Relaxed structures: Ba2Sr2Ca3

In Ba2Sr2Ca3, one Ca atom in 12 (next to 3 Ba, 1 Ca and 4 Sr) was replaced by La or Hf. All runs used one cell of 28 atoms, in which the atoms and the lattice relaxed.

Ba2Sr2Ca3 (R-3m), relaxed in r2SCAN+D3(BJ)-ATM (our DFT code):
{"group": "R-3m", "cell": {"a": 6.628, "c": 28.271}, "sites": [["Ba", "6c", 0, 0, 0.1415], ["Ca", "3a", 0, 0, 0], ["Ca", "6c", 0, 0, 0.4298], ["Sr", "6c", 0, 0, 0.2892]]}

Ba2Sr2Ca3 (R-3m), relaxed in optB88-vdW (CP2K):
{"group": "R-3m", "cell": {"a": 6.603, "c": 28.16}, "sites": [["Ba", "6c", 0, 0, 0.1401], ["Ca", "3a", 0, 0, 0], ["Ca", "6c", 0, 0, 0.4301], ["Sr", "6c", 0, 0, 0.2886]]}

La substituting for Ca (next to 3 Ba, 1 Ca and 4 Sr) in Ba2Sr2Ca3 (R-3m), 1 in 12, relaxed in r2SCAN (our DFT code):
{"group": "R3m", "cell": {"a": 13.31, "c": 28.426}, "sites": [["Ba", "3a", 0, 0, 0.3571], ["Ba", "3a", 0, 0, 0.6419], ["Ba", "9b", 0.0001, 0.5001, 0.6413], ["Ba", "9b", 0.1708, 0.3416, 0.6932], ["Ca", "3a", 0, 0, 0.4992], ["Ca", "3a", 0, 0, 0.9326], ["Ca", "9b", 0.0003, 0.5002, 0.9291], ["Ca", "9b", 0.167, 0.3341, 0.4029], ["Ca", "9b", 0.1695, 0.3389, 0.8326], ["La", "3a", 0, 0, 0.0723], ["Sr", "3a", 0, 0, 0.2098], ["Sr", "3a", 0, 0, 0.7911], ["Sr", "9b", 0.0005, 0.5003, 0.7886], ["Sr", "9b", 0.1672, 0.3344, 0.5442]]}

La substituting for Ca (next to 3 Ba, 1 Ca and 4 Sr) in Ba2Sr2Ca3 (R-3m), 1 in 12, relaxed in PBEsol (our DFT code):
{"group": "R3m", "cell": {"a": 12.917, "c": 27.709}, "sites": [["Ba", "3a", 0, 0, 0.3567], ["Ba", "3a", 0, 0, 0.6416], ["Ba", "9b", 0.0018, 0.5009, 0.6419], ["Ba", "9b", 0.1691, 0.3383, 0.693], ["Ca", "3a", 0, 0, 0.4989], ["Ca", "3a", 0, 0, 0.9319], ["Ca", "9b", 0, 0.5, 0.0699], ["Ca", "9b", 0.0005, 0.5002, 0.9296], ["Ca", "9b", 0.169, 0.338, 0.8327], ["La", "3a", 0, 0, 0.0709], ["Sr", "3a", 0, 0, 0.2101], ["Sr", "3a", 0, 0, 0.7896], ["Sr", "9b", 0.0015, 0.5007, 0.7879], ["Sr", "9b", 0.1672, 0.3343, 0.5452]]}

La substituting for Ca (next to 3 Ba, 1 Ca and 4 Sr) in Ba2Sr2Ca3 (R-3m), 1 in 12, relaxed in r2SCAN+D3(BJ)-ATM (our DFT code):
{"group": "R3m", "cell": {"a": 13.21, "c": 28.22}, "sites": [["Ba", "3a", 0, 0, 0.3568], ["Ba", "3a", 0, 0, 0.6419], ["Ba", "9b", 0.0001, 0.5, 0.6416], ["Ba", "9b", 0.1706, 0.3413, 0.693], ["Ca", "3a", 0, 0, 0.499], ["Ca", "3a", 0, 0, 0.9322], ["Ca", "9b", 0.0003, 0.5002, 0.9292], ["Ca", "9b", 0.167, 0.3339, 0.403], ["Ca", "9b", 0.1693, 0.3386, 0.8327], ["La", "3a", 0, 0, 0.0721], ["Sr", "3a", 0, 0, 0.2097], ["Sr", "3a", 0, 0, 0.7908], ["Sr", "9b", 0.0004, 0.5002, 0.7887], ["Sr", "9b", 0.1671, 0.3343, 0.5443]]}

Hf substituting for Ca (next to 3 Ba, 1 Ca and 4 Sr) in Ba2Sr2Ca3 (R-3m), 1 in 12, relaxed in r2SCAN (our DFT code):
{"group": "R3m", "cell": {"a": 13.193, "c": 28.185}, "sites": [["Ba", "3a", 0, 0, 0.3521], ["Ba", "3a", 0, 0, 0.6441], ["Ba", "9b", 0.0024, 0.5012, 0.6416], ["Ba", "9b", 0.1808, 0.3616, 0.6972], ["Ca", "3a", 0, 0, 0.4956], ["Ca", "3a", 0, 0, 0.9387], ["Ca", "9b", 0.0047, 0.5024, 0.9278], ["Ca", "9b", 0.1672, 0.3343, 0.4033], ["Ca", "9b", 0.1678, 0.3357, 0.8344], ["Hf", "3a", 0, 0, 0.0682], ["Sr", "3a", 0, 0, 0.1982], ["Sr", "3a", 0, 0, 0.7946], ["Sr", "9b", 0.0011, 0.5006, 0.2121], ["Sr", "9b", 0.0151, 0.5075, 0.7865]]}

Hf substituting for Ca (next to 3 Ba, 1 Ca and 4 Sr) in Ba2Sr2Ca3 (R-3m), 1 in 12, relaxed in PBEsol (our DFT code):
{"group": "R3m", "cell": {"a": 12.802, "c": 27.531}, "sites": [["Ba", "3a", 0, 0, 0.3498], ["Ba", "3a", 0, 0, 0.6419], ["Ba", "9b", 0.0075, 0.5038, 0.6431], ["Ba", "9b", 0.1775, 0.3549, 0.6979], ["Ca", "3a", 0, 0, 0.4935], ["Ca", "3a", 0, 0, 0.9348], ["Ca", "9b", 0.0016, 0.5008, 0.0707], ["Ca", "9b", 0.0021, 0.5011, 0.5026], ["Ca", "9b", 0.0079, 0.504, 0.9286], ["Hf", "3a", 0, 0, 0.0627], ["Sr", "3a", 0, 0, 0.1969], ["Sr", "3a", 0, 0, 0.7912], ["Sr", "9b", 0.0026, 0.5013, 0.2139], ["Sr", "9b", 0.0181, 0.5091, 0.7861]]}

Hf substituting for Ca (next to 3 Ba, 1 Ca and 4 Sr) in Ba2Sr2Ca3 (R-3m), 1 in 12, relaxed in r2SCAN+D3(BJ)-ATM (our DFT code):
{"group": "R3m", "cell": {"a": 13.094, "c": 27.98}, "sites": [["Ba", "3a", 0, 0, 0.3519], ["Ba", "3a", 0, 0, 0.644], ["Ba", "9b", 0.0024, 0.5012, 0.6419], ["Ba", "9b", 0.1803, 0.3605, 0.6969], ["Ca", "3a", 0, 0, 0.4955], ["Ca", "3a", 0, 0, 0.9381], ["Ca", "9b", 0.0045, 0.5022, 0.928], ["Ca", "9b", 0.1671, 0.3342, 0.4033], ["Ca", "9b", 0.1678, 0.3356, 0.8344], ["Hf", "3a", 0, 0, 0.0682], ["Sr", "3a", 0, 0, 0.1985], ["Sr", "3a", 0, 0, 0.7943], ["Sr", "9b", 0.0012, 0.5006, 0.2121], ["Sr", "9b", 0.0147, 0.5074, 0.7866]]}

Hf substituting for Ca (next to 3 Ba, 1 Ca and 4 Sr) in Ba2Sr2Ca3 (R-3m), 1 in 12, relaxed in optB88-vdW (CP2K):
{"group": "R3m", "cell": {"a": 13.039, "c": 27.893}, "sites": [["Ba", "3a", 0, 0, 0.3517], ["Ba", "3a", 0, 0, 0.6423], ["Ba", "9b", 0.0041, 0.502, 0.641], ["Ba", "9b", 0.1785, 0.3571, 0.6984], ["Ca", "3a", 0, 0, 0.495], ["Ca", "3a", 0, 0, 0.9383], ["Ca", "9b", 0.0005, 0.5003, 0.0701], ["Ca", "9b", 0.0065, 0.5032, 0.928], ["Ca", "9b", 0.1668, 0.3335, 0.8351], ["Hf", "3a", 0, 0, 0.0661], ["Sr", "3a", 0, 0, 0.1977], ["Sr", "3a", 0, 0, 0.7932], ["Sr", "9b", 0.0011, 0.5005, 0.2134], ["Sr", "9b", 0.0165, 0.5083, 0.7859]]}
